Ti4PtSi3 (Pm)

The starting structure is that of TiSi (Pnma), with 1/4 of the Si replaced by Pt in one ordered arrangement.

How was it computed?
PBE: plane-wave DFT (VASP), gave the structure
SevenNet-l3i5: machine-learned potential, relaxed for itself

Computing times, on virtual CPUs of a shared server
Method | k-points | One run
PBE (VASP) | 7×10×6 | 3.8 min on 2 CPUs
SevenNet-l3i5 | n/a | under 1 s on 1 CPU
One run is the wall time to compute the 8-atom cell from scratch, at fixed geometry with those k-points, plus any analysis of its bands, orbitals and charges, which differs between methods.

The density of states is a broadened average over interpolated bands, and can be 20% or more from the value at the Fermi level itself. The k-mesh alone can make changes of about 3% in the density of states, so its trend here is hardly resolved.

Where are the atoms?
{"space_group": "Pm (No. 6)", "abc_angstrom": [5.081, 3.696, 6.687], "angles": [90, 90.19, 90], "sites": [["Si", "1a", 0.1497, 0, 0.5438], ["Si", "1a", 0.3536, 0, 0.0434], ["Si", "1b", 0.6404, 0.5, 0.955], ["Ti", "1b", 0.3793, 0.5, 0.3208], ["Ti", "1a", 0.6217, 0, 0.6812], ["Ti", "1a", 0.8719, 0, 0.1699], ["Ti", "1b", 0.1254, 0.5, 0.8277], ["Pt", "1b", 0.8579, 0.5, 0.4582]]}

What is known of its stability?
At 0 K, SevenNet-l3i5 finds no imaginary vibration in a supercell of 64 atoms.

What does the calculation predict?
Formation energy (eV/atom): PBE gives −0.730, SevenNet-l3i5 gives −0.818
Volume per atom (Å³): PBE gives 15.70, SevenNet-l3i5 gives 15.74
Bulk modulus (GPa): SevenNet-l3i5 gives 151
Density of states at E_F (states/eV per atom): PBE gives 0.80

It has no band gap in PBE, and the states at the Fermi level are mainly Ti d.